Relaxed structures: SrCu2Ga

Films of SrCu2Ga with (11-20) faces were cut to different thicknesses. Each has the bulk's composition, and bare surfaces. The in-plane lattice was held at the bulk's, and all atoms relaxed.

The (11-20) surface of SrCu2Ga (R-3m), 6.4 Å film, relaxed in PBEsol (GPAW):
12
Lattice="7.196 -0.0001 0 -2.2142 5.381 0 0 0 17.2338" pbc="T T F"
Sr 2.491 2.69 6.391
Ga -1.107 2.691 6.516
Cu 4.67 0.668 6.558
Cu 0.312 4.713 6.558
Sr 0 0 8.617
Ga 3.598 0 8.617
Cu 4.908 2.128 8.617
Cu 0.074 3.252 8.617
Cu 4.67 0.668 10.676
Ga -1.107 2.691 10.718
Cu 0.312 4.713 10.676
Sr 2.491 2.69 10.843

The (11-20) surface of SrCu2Ga (R-3m), 8.5 Å film, relaxed in PBEsol (GPAW):
16
Lattice="7.196 -0.0001 0 -2.2142 5.381 0 0 0 19.3507" pbc="T T F"
Sr 2.491 2.69 6.372
Ga -1.107 2.691 6.465
Cu 4.669 0.693 6.577
Cu 0.313 4.688 6.577
Sr 0 0 8.541
Ga 3.598 0 8.625
Cu 4.964 2.085 8.63
Cu 0.018 3.295 8.63
Cu 4.723 0.605 10.721
Ga -1.107 2.691 10.726
Cu 0.259 4.776 10.721
Sr 2.491 2.69 10.81
Cu 5.018 1.998 12.774
Cu -0.036 3.383 12.774
Ga 3.598 0 12.886
Sr 0 0 12.979
